Relaxed structures: C6H8Al2O4

A uniaxial stress strained C6H8Al2O4 along [001]. Positive strain is tensile. The atoms and the rest of the lattice relaxed, so that the only stress is the imposed one.

C6H8Al2O4 (P-1), -1% uniaxial strain along [001], relaxed in rVV10:
{"group": "P-1", "cell": {"a": 5.004, "b": 5.057, "c": 8.162, "alpha": 105.62, "beta": 93.7, "gamma": 98.28}, "sites": [["Al", "2i", 0.3764, 0.4981, 0.3437], ["C", "2i", 0.3043, 0.1614, 0.9754], ["C", "2i", 0.3612, 0.9483, 0.8395], ["C", "2i", 0.4423, 0.2188, 0.1403], ["H", "2i", 0.1271, 0.3081, 0.5702], ["H", "2i", 0.1494, 0.282, 0.9513], ["H", "2i", 0.2148, 0.9258, 0.3779], ["H", "2i", 0.2477, 0.9121, 0.7139], ["O", "2i", 0.1418, 0.7265, 0.3481], ["O", "2i", 0.3066, 0.3276, 0.5165]]}

C6H8Al2O4 (P-1), +1% uniaxial strain along [001], relaxed in rVV10:
{"group": "P-1", "cell": {"a": 4.976, "b": 5.064, "c": 8.326, "alpha": 106.97, "beta": 94.59, "gamma": 98.36}, "sites": [["Al", "2i", 0.3726, 0.4933, 0.3453], ["C", "2i", 0.3066, 0.165, 0.977], ["C", "2i", 0.3665, 0.9556, 0.8397], ["C", "2i", 0.4392, 0.2148, 0.1417], ["H", "2i", 0.1268, 0.3088, 0.5669], ["H", "2i", 0.1538, 0.2889, 0.9541], ["H", "2i", 0.2125, 0.9235, 0.3815], ["H", "2i", 0.257, 0.9252, 0.7143], ["O", "2i", 0.138, 0.7227, 0.3506], ["O", "2i", 0.3057, 0.3258, 0.5135]]}

C6H8Al2O4 (P-1), +2% uniaxial strain along [001], relaxed in rVV10:
{"group": "P-1", "cell": {"a": 4.962, "b": 5.07, "c": 8.399, "alpha": 72.56, "beta": 79.85, "gamma": 81.65}, "sites": [["Al", "2i", 0.3704, 0.8553, 0.6541], ["C", "2i", 0.3077, 0.8112, 0.0221], ["C", "2i", 0.3693, 0.8804, 0.16], ["C", "2i", 0.4374, 0.9297, 0.8577], ["H", "2i", 0.1269, 0.2561, 0.4347], ["H", "2i", 0.156, 0.6634, 0.0444], ["H", "2i", 0.2109, 0.4608, 0.6173], ["H", "2i", 0.262, 0.7825, 0.2852], ["O", "2i", 0.1357, 0.6312, 0.6484], ["O", "2i", 0.3053, 0.187, 0.488]]}

C6H8Al2O4 (P-1), +2% uniaxial strain along [001], other dimensions held, relaxed in rVV10:
{"group": "P-1", "cell": {"a": 4.991, "b": 5.067, "c": 8.41, "alpha": 106.58, "beta": 94.18, "gamma": 98.22}, "sites": [["Al", "2i", 0.3751, 0.4892, 0.3456], ["C", "2i", 0.3072, 0.167, 0.9814], ["C", "2i", 0.3651, 0.9613, 0.8433], ["C", "2i", 0.4409, 0.2117, 0.1428], ["H", "2i", 0.1277, 0.3104, 0.5672], ["H", "2i", 0.1546, 0.2926, 0.9615], ["H", "2i", 0.214, 0.9179, 0.3802], ["H", "2i", 0.2539, 0.9358, 0.7211], ["O", "2i", 0.1398, 0.7181, 0.3504], ["O", "2i", 0.3072, 0.3269, 0.5152]]}
